Crystal record: Al4P2BiSb (P2/c)

Al4P2BiSb was built from Al2AsSb (R-3m; itself made from InSb by substitution) by replacing As by P, then making a 2 + 2 superlattice of Sb and Bi (11-20) planes (on the ordered crystal's own axes).

VASP relaxed the cell in r2SCAN, with PBE PAW potentials (Al, P, Sb, Bi_d), a 450 eV cutoff, Gaussian smearing of 0.1 eV. That geometry also served for rMS-RPBEl (VASP). A copy was also relaxed with PBEsol (VASP).

Computing times, on virtual CPUs of a shared Intel Xeon server
Method | k-points | One run
r2SCAN (VASP) | 5×5×4 | 5.6 min on 2 CPUs
PBEsol (VASP) | 5×5×4 | 4.9 min on 1 CPU
rMS-RPBEl (VASP) | 5×5×4 | 5.8 min on 2 CPUs
r2SCAN+D4 (VASP) | 5×5×4 | 4 min on 2 CPUs
HSE06 (VASP) | 6×6×4 | 43 min on 16 CPUs
One run is the wall time to compute the 16-atom cell from scratch, at fixed geometry with those k-points, plus any analysis of its bands, orbitals and charges, which differs between methods. HSE06 (VASP) takes its exact exchange from every second k-point along each axis.

The formation energy's elemental references include orthorhombic P. Optical values are for the mean permittivity over polarisations, from direct transitions, broadened by 0.1 eV or more, and lack excitons, local fields and phonons. They have a k-mesh of their own (8×8×6), which can leave them a few per cent off. Free electrons have Gaussian fillings of 0.2 eV here, and an assumed damping of 0.1 eV. In tests on known metals, the reflectance of orange or red light was typically 5 points off, but up to 30 in coloured ones such as copper and gold. rMS-RPBEl is a regularised meta-GGA “made simple”, meant for molecules on metals. A review of the runs doubts the refractive index at 589 nm and reflectance at 589 nm, as the k-mesh, or the interpolation on it, may be too coarse.

Property | r2SCAN | PBEsol | rMS-RPBEl
Formation energy (eV/atom) | −0.095 | −0.129 | n/a
Volume per atom (Å³) | 20.10 | 19.87 | n/a
Reflectance at 589 nm (%) | 40.7 | 51.7 | 47.3
Refractive index at 589 nm | 3.20 | 4.11 | 3.89

It has no band gap in r2SCAN, and the states at the Fermi level are mainly Bi p, Sb p and Al s. It has none in HSE06 either.

The crystal is monoclinic (P2/c). Its primitive cell in POSCAR format:
Al4P2BiSb
1.0
1.9761 -6.1031 0
-7.048 -0.0063 0
0 0 -7.4745
Al P Bi Sb
8 4 2 2
Direct
0.7359 0.1981 0.0049
0.7329 0.2086 0.4954
0.2329 0.2086 0.2546
0.2359 0.1981 0.7451
0.2641 0.8019 0.0049
0.2671 0.7914 0.4954
0.7671 0.7914 0.2546
0.7641 0.8019 0.7451
0 0 0.0008
0 0 0.4987
0.5 0 0.2513
0.5 0 0.7492
0.5 0.5 0.9962
0 0.5 0.7538
0.5 0.5 0.5032
0 0.5 0.2468